Relaxed structures: MgNiTe4

In MgNiTe4, every Ni atom was replaced by Mn, Co or Pd. Each began in the structure of MgNiTe4, and the atoms and the lattice relaxed within its symmetry.

MgMnTe4 (P21/c), spin-polarized, relaxed in PBEsol (VASP):
{"group": "P2_1/c", "cell": {"a": 6.702, "b": 6.601, "c": 6.587, "beta": 91.53}, "sites": [["Mg", "2a", 0, 0, 0], ["Mn", "2d", 0.5, 0, 0.5], ["Te", "4e", 0.1475, 0.6097, 0.8935], ["Te", "4e", 0.4007, 0.1409, 0.8549]]}

MgPdTe4 (P21/c), held on the lattice of MgNiTe4, relaxed in PBEsol (VASP):
{"group": "P2_1/c", "cell": {"a": 6.67, "b": 6.656, "c": 6.69, "beta": 90.67}, "sites": [["Mg", "2a", 0, 0, 0], ["Pd", "2d", 0.5, 0, 0.5], ["Te", "4e", 0.1337, 0.6119, 0.8864], ["Te", "4e", 0.3904, 0.1331, 0.8682]]}
